Relaxed structures: Mg2Si

One point defect at a time was put into Mg2Si: Mg vacancy; Si vacancy; Mg-on-Si antisite. The perfect cell has 48 atoms. Its lattice was held, and the atoms relaxed.

A neutral Mg vacancy in Mg2Si (Fm-3m), 48-atom cell, relaxed in r2SCAN (VASP):
{"group": "I-43m", "cell": {"a": 12.656}, "sites": [["Mg", "6b", 0, 0, 0.5], ["Mg", "8c", 0.2476, 0.2476, 0.7524], ["Mg", "12d", 0, 0.25, 0.5], ["Mg", "12e", 0, 0, 0.2352], ["Mg", "24g", 0.0038, 0.2504, 0.2504], ["Si", "8c", 0.1299, 0.1299, 0.1299], ["Si", "24g", 0.123, 0.123, 0.6266]]}

A neutral Mg vacancy in Mg2Si (Fm-3m), 48-atom cell, relaxed in PBEsol (VASP):
{"group": "I-43m", "cell": {"a": 12.65}, "sites": [["Mg", "6b", 0, 0, 0.5], ["Mg", "8c", 0.2475, 0.2475, 0.7525], ["Mg", "12d", 0, 0.25, 0.5], ["Mg", "12e", 0, 0, 0.2353], ["Mg", "24g", 0.0039, 0.2506, 0.2506], ["Si", "8c", 0.1297, 0.1297, 0.1297], ["Si", "24g", 0.1229, 0.1229, 0.6268]]}

A neutral Mg vacancy in Mg2Si (Fm-3m), 48-atom cell, relaxed in LAK (VASP):
{"group": "I-43m", "cell": {"a": 12.629}, "sites": [["Mg", "6b", 0, 0, 0.5], ["Mg", "8c", 0.2478, 0.2478, 0.7522], ["Mg", "12d", 0, 0.25, 0.5], ["Mg", "12e", 0, 0, 0.2365], ["Mg", "24g", 0.0036, 0.2502, 0.2502], ["Si", "8c", 0.1297, 0.1297, 0.1297], ["Si", "24g", 0.1232, 0.1232, 0.6263]]}

A neutral Si vacancy in Mg2Si (Fm-3m), 48-atom cell, spin-polarized, relaxed in r2SCAN (VASP):
{"group": "Im-3m", "cell": {"a": 12.656}, "sites": [["Mg", "16f", 0.1236, 0.1236, 0.1236], ["Mg", "48k", 0.125, 0.125, 0.3747], ["Si", "6b", 0, 0, 0.5], ["Si", "24h", 0, 0.2494, 0.2494]]}

A neutral Si vacancy in Mg2Si (Fm-3m), 48-atom cell, spin-polarized, relaxed in PBEsol (VASP):
{"group": "Im-3m", "cell": {"a": 12.65}, "sites": [["Mg", "16f", 0.1246, 0.1246, 0.1246], ["Mg", "48k", 0.125, 0.125, 0.3748], ["Si", "6b", 0, 0, 0.5], ["Si", "24h", 0, 0.2492, 0.2492]]}

A neutral Si vacancy in Mg2Si (Fm-3m), 48-atom cell, spin-polarized, relaxed in LAK (VASP):
{"group": "Im-3m", "cell": {"a": 12.629}, "sites": [["Mg", "16f", 0.1233, 0.1233, 0.1233], ["Mg", "48k", 0.1251, 0.1251, 0.3746], ["Si", "6b", 0, 0, 0.5], ["Si", "24h", 0, 0.2494, 0.2494]]}

A neutral Mg-on-Si antisite in Mg2Si (Fm-3m), 48-atom cell, spin-polarized, relaxed in r2SCAN (VASP):
{"group": "Im-3m", "cell": {"a": 12.656}, "sites": [["Mg", "2a", 0, 0, 0], ["Mg", "16f", 0.1292, 0.1292, 0.1292], ["Mg", "48k", 0.1241, 0.3754, 0.3754], ["Si", "6b", 0, 0, 0.5], ["Si", "24h", 0, 0.2514, 0.2514]]}

A neutral Mg-on-Si antisite in Mg2Si (Fm-3m), 48-atom cell, spin-polarized, relaxed in PBEsol (VASP):
{"group": "Im-3m", "cell": {"a": 12.65}, "sites": [["Mg", "2a", 0, 0, 0], ["Mg", "16f", 0.1295, 0.1295, 0.1295], ["Mg", "48k", 0.1241, 0.3755, 0.3755], ["Si", "6b", 0, 0, 0.5], ["Si", "24h", 0, 0.2514, 0.2514]]}

A neutral Mg-on-Si antisite in Mg2Si (Fm-3m), 48-atom cell, spin-polarized, relaxed in LAK (VASP):
{"group": "Im-3m", "cell": {"a": 12.629}, "sites": [["Mg", "2a", 0, 0, 0], ["Mg", "16f", 0.1292, 0.1292, 0.1292], ["Mg", "48k", 0.1242, 0.3755, 0.3755], ["Si", "6b", 0, 0, 0.5], ["Si", "24h", 0, 0.2515, 0.2515]]}
